Computed properties of Sr2Ir2GaSn (P4mm)

Sr2Ir2GaSn was derived from Sr2Ir2GaGe (P4mm) by replacing Ge by Sn.

Method
Structure relaxed by r2SCAN in our DFT code. Relaxed separately: PBEsol (our DFT code).

Computing times, on virtual CPUs of a shared AMD EPYC server
Method | k-points | One run
r2SCAN (our DFT code) | 9×9×5 | 54 s on 1 CPU
PBEsol (our DFT code) | 9×9×5 | 58 s on 1 CPU
MS2 (GPAW) | 9×9×5 | not given
HSE06 (our DFT code) | 7×7×4 | 54 s on 4 CPUs
One run is the wall time to compute the 6-atom cell from scratch, at fixed geometry with those k-points, plus any analysis of its bands, orbitals and charges, which differs between methods.

The plasma energy is the unscreened one, from the bands' slopes on the Fermi surface, which was sampled on a fine grid of its own, and not on the k-mesh. It is not the plasmon's energy, which is shifted by transitions between bands. Among metals that have been measured, Drude fits to optical data mostly come within 10% of such values for simple and noble metals. They are up to about 40% lower for transition metals and their compounds, and lower still for strongly correlated ones. The mean over directions is a root mean square. Spin-orbit coupling can matter with Ir: in tests on metals with 5d elements, it lowered the plasma energy by 5% typically and 17% at most. The resistivity is only the part that phonons cause in a perfect, ordered crystal, by the Boltzmann equation with harmonic phonons and no thermal expansion. In tests, half of 74 compounds measured 1.1 to 2 times r2SCAN's value, or 1.2 to 2.1 times PBEsol's, in part from their defects. A quarter measured more, carbides often several times as much, and a few about a third less than was computed. Spin-orbit coupling is left out, and can matter with Ir: in tests with Ta, W, Re, Ir and Pt, leaving it out put the resistivity 4 to 36% low. The mean over directions is the inverse of the mean conductivity, and is near a polycrystal's value.

Structure
data_Sr2Ir2GaSn
_symmetry_space_group_name_H-M 'P4mm'
_symmetry_Int_Tables_number 99
_cell_length_a 4.444
_cell_length_b 4.444
_cell_length_c 7.521
_cell_angle_alpha 90
_cell_angle_beta 90
_cell_angle_gamma 90
loop_
_atom_site_label
_atom_site_fract_x
_atom_site_fract_y
_atom_site_fract_z
Ga1 0 0 0.5104
Sn1 0.5 0.5 0.869
Sr1 0 0 0.9924
Sr2 0.5 0.5 0.3695
Ir1 0 0.5 0.6729

Stability
At 0 K, r2SCAN finds no imaginary vibration in a supercell of 108 atoms.

Properties
Method | Formation energy (eV/atom) | Volume per atom (Å³) | Resistivity from phonons at 300 K (mean over directions), in μΩ cm | Drude plasma energy (mean over directions), in eV
r2SCAN | −0.565 | 24.75 | 55.0 | 2.88
PBEsol | −0.485 | 24.04 | 51.3 | 2.99

It has no band gap in r2SCAN. It has none in HSE06 either. TM in the program VASP has no result, as its relaxation didn't settle in 14 steps.